Relaxed structures: YScInN3

One point defect at a time was put into YScInN3: In-on-Sc antisite; Y vacancy; In vacancy. The perfect cell has 24 atoms. Its lattice was held, and the atoms relaxed.

A neutral In-on-Sc antisite in YScInN3 (P3m1), 24-atom cell, relaxed in PBEsol (VASP):
{"group": "P3m1", "cell": {"a": 6.644, "c": 7.95}, "sites": [["In", "1a", 0, 0, 0.0043], ["In", "1c", "2/3", "1/3", 0.6679], ["In", "3d", 0.1661, 0.3321, 0.671], ["N", "1a", 0, 0, 0.5016], ["N", "1b", "1/3", "2/3", 0.8445], ["N", "1c", "2/3", "1/3", 0.1539], ["N", "3d", 0.1717, 0.3434, 0.1597], ["N", "3d", 0.3362, 0.1681, 0.8384], ["N", "3d", 0.5005, 0.0009, 0.5052], ["Sc", "3d", 0.0009, 0.5005, 0.9914], ["Y", "1b", "1/3", "2/3", 0.334], ["Y", "3d", 0.334, 0.167, 0.3322]]}

A neutral Y vacancy in YScInN3 (P3m1), 24-atom cell, spin-polarized, relaxed in PBEsol (VASP):
{"group": "P3m1", "cell": {"a": 6.644, "c": 7.95}, "sites": [["In", "1b", "1/3", "2/3", 0.6803], ["In", "3d", 0.3255, 0.1627, 0.6636], ["N", "1a", 0, 0, 0.8478], ["N", "1b", "1/3", "2/3", 0.1592], ["N", "1c", "2/3", "1/3", 0.5022], ["N", "3d", 0.0022, 0.5011, 0.8419], ["N", "3d", 0.1733, 0.3466, 0.5165], ["N", "3d", 0.3523, 0.1762, 0.1406], ["Sc", "1c", "2/3", "1/3", 0.989], ["Sc", "3d", 0.1618, 0.3236, 0.0014], ["Y", "3d", 0.5003, 0.0006, 0.3326]]}

A neutral In vacancy in YScInN3 (P3m1), 24-atom cell, relaxed in PBEsol (VASP):
{"group": "P3m1", "cell": {"a": 6.644, "c": 7.95}, "sites": [["In", "3d", 0.5008, 0.0016, 0.6723], ["N", "1a", 0, 0, 0.1545], ["N", "1b", "1/3", "2/3", 0.5101], ["N", "1c", "2/3", "1/3", 0.8407], ["N", "3d", 0.0033, 0.5016, 0.154], ["N", "3d", 0.173, 0.346, 0.8542], ["N", "3d", 0.3494, 0.1747, 0.494], ["Sc", "1b", "1/3", "2/3", 0.9997], ["Sc", "3d", 0.3212, 0.1606, 0.9841], ["Y", "1c", "2/3", "1/3", 0.3198], ["Y", "3d", 0.1639, 0.3279, 0.3427]]}
